Relaxed structures: OsPt5

In OsPt5, every Pt atom was replaced by Ni, Cu, Pd or Au. Each began in the structure of OsPt5, and the atoms and the lattice relaxed within its symmetry.

OsPt5 (Cmmm), relaxed in mBEEF (VASP):
{"group": "Cmmm", "cell": {"a": 3.838, "b": 11.701, "c": 3.849}, "sites": [["Os", "2a", 0, 0, 0], ["Pt", "2c", 0, 0.5, 0.5], ["Pt", "4i", 0, 0.3373, 0], ["Pt", "4j", 0, 0.1629, 0.5]]}

OsNi5 (Cmmm), relaxed in PBEsol (our DFT code):
{"group": "Cmmm", "cell": {"a": 3.536, "b": 10.548, "c": 3.527}, "sites": [["Ni", "2c", 0, 0.5, 0.5], ["Ni", "4i", 0, 0.3353, 0], ["Ni", "4j", 0, 0.1672, 0.5], ["Os", "2a", 0, 0, 0]]}

OsNi5 (Cmmm), relaxed in r2SCAN+rVV10 (our DFT code):
{"group": "Cmmm", "cell": {"a": 3.532, "b": 10.542, "c": 3.526}, "sites": [["Ni", "2c", 0, 0.5, 0.5], ["Ni", "4i", 0, 0.335, 0], ["Ni", "4j", 0, 0.1675, 0.5], ["Os", "2a", 0, 0, 0]]}

OsNi5 (Cmmm), relaxed in HSE06 (our DFT code):
{"group": "Cmmm", "cell": {"a": 3.521, "b": 10.628, "c": 3.533}, "sites": [["Ni", "2c", 0, 0.5, 0.5], ["Ni", "4i", 0, 0.337, 0], ["Ni", "4j", 0, 0.1664, 0.5], ["Os", "2a", 0, 0, 0]]}

OsCu5 (Cmmm), relaxed in PBEsol (our DFT code):
{"group": "Cmmm", "cell": {"a": 3.693, "b": 10.583, "c": 3.635}, "sites": [["Cu", "2c", 0, 0.5, 0.5], ["Cu", "4i", 0, 0.3305, 0], ["Cu", "4j", 0, 0.1689, 0.5], ["Os", "2a", 0, 0, 0]]}

OsCu5 (Cmmm), relaxed in r2SCAN+rVV10 (our DFT code):
{"group": "Cmmm", "cell": {"a": 3.693, "b": 10.576, "c": 3.636}, "sites": [["Cu", "2c", 0, 0.5, 0.5], ["Cu", "4i", 0, 0.3302, 0], ["Cu", "4j", 0, 0.1691, 0.5], ["Os", "2a", 0, 0, 0]]}

OsCu5 (Cmmm), relaxed in HSE06 (our DFT code):
{"group": "Cmmm", "cell": {"a": 3.765, "b": 10.875, "c": 3.6}, "sites": [["Cu", "2c", 0, 0.5, 0.5], ["Cu", "4i", 0, 0.3318, 0], ["Cu", "4j", 0, 0.168, 0.5], ["Os", "2a", 0, 0, 0]]}

OsPd5 (Cmmm), relaxed in PBEsol (our DFT code):
{"group": "Cmmm", "cell": {"a": 3.868, "b": 11.604, "c": 3.845}, "sites": [["Os", "2a", 0, 0, 0], ["Pd", "2c", 0, 0.5, 0.5], ["Pd", "4i", 0, 0.3383, 0], ["Pd", "4j", 0, 0.163, 0.5]]}

OsPd5 (Cmmm), relaxed in r2SCAN+rVV10 (our DFT code):
{"group": "Cmmm", "cell": {"a": 3.881, "b": 11.628, "c": 3.857}, "sites": [["Os", "2a", 0, 0, 0], ["Pd", "2c", 0, 0.5, 0.5], ["Pd", "4i", 0, 0.3386, 0], ["Pd", "4j", 0, 0.163, 0.5]]}

OsPd5 (Cmmm), relaxed in HSE06 (our DFT code):
{"group": "Cmmm", "cell": {"a": 3.888, "b": 11.661, "c": 3.868}, "sites": [["Os", "2a", 0, 0, 0], ["Pd", "2c", 0, 0.5, 0.5], ["Pd", "4i", 0, 0.3406, 0], ["Pd", "4j", 0, 0.1628, 0.5]]}

OsAu5 (Cmmm), relaxed in PBEsol (our DFT code):
{"group": "Cmmm", "cell": {"a": 4.172, "b": 11.782, "c": 4.019}, "sites": [["Au", "2c", 0, 0.5, 0.5], ["Au", "4i", 0, 0.3344, 0], ["Au", "4j", 0, 0.1624, 0.5], ["Os", "2a", 0, 0, 0]]}

OsAu5 (Cmmm), relaxed in mBEEF (VASP):
{"group": "Cmmm", "cell": {"a": 4.181, "b": 11.817, "c": 3.954}, "sites": [["Au", "2c", 0, 0.5, 0.5], ["Au", "4i", 0, 0.3342, 0], ["Au", "4j", 0, 0.1609, 0.5], ["Os", "2a", 0, 0, 0]]}

OsAu5 (Cmmm), relaxed in r2SCAN+rVV10 (our DFT code):
{"group": "Cmmm", "cell": {"a": 4.205, "b": 11.901, "c": 3.989}, "sites": [["Au", "2c", 0, 0.5, 0.5], ["Au", "4i", 0, 0.334, 0], ["Au", "4j", 0, 0.1616, 0.5], ["Os", "2a", 0, 0, 0]]}

OsAu5 (Cmmm), relaxed in HSE06 (our DFT code):
{"group": "Cmmm", "cell": {"a": 4.257, "b": 12.194, "c": 3.898}, "sites": [["Au", "2c", 0, 0.5, 0.5], ["Au", "4i", 0, 0.3335, 0], ["Au", "4j", 0, 0.1599, 0.5], ["Os", "2a", 0, 0, 0]]}

OsCu5 (Cmmm), held on the lattice of OsPt5, relaxed in r2SCAN (our DFT code):
{"group": "Cmmm", "cell": {"a": 3.897, "b": 11.876, "c": 3.905}, "sites": [["Cu", "2c", 0, 0.5, 0.5], ["Cu", "4i", 0, 0.3412, 0], ["Cu", "4j", 0, 0.1519, 0.5], ["Os", "2a", 0, 0, 0]]}

OsCu5 (Cmmm), held on the lattice of OsPt5, relaxed in PBEsol (our DFT code):
{"group": "Cmmm", "cell": {"a": 3.882, "b": 11.796, "c": 3.887}, "sites": [["Cu", "2c", 0, 0.5, 0.5], ["Cu", "4i", 0, 0.3397, 0], ["Cu", "4j", 0, 0.1545, 0.5], ["Os", "2a", 0, 0, 0]]}

OsCu5 (Cmmm), held on the lattice of OsPt5, relaxed in r2SCAN+rVV10 (our DFT code):
{"group": "Cmmm", "cell": {"a": 3.884, "b": 11.826, "c": 3.892}, "sites": [["Cu", "2c", 0, 0.5, 0.5], ["Cu", "4i", 0, 0.3396, 0], ["Cu", "4j", 0, 0.1539, 0.5], ["Os", "2a", 0, 0, 0]]}

OsCu5 (Cmmm), held on the lattice of OsPt5, relaxed in HSE06 (our DFT code):
{"group": "Cmmm", "cell": {"a": 3.883, "b": 11.826, "c": 3.892}, "sites": [["Cu", "2c", 0, 0.5, 0.5], ["Cu", "4i", 0, 0.3405, 0], ["Cu", "4j", 0, 0.1549, 0.5], ["Os", "2a", 0, 0, 0]]}
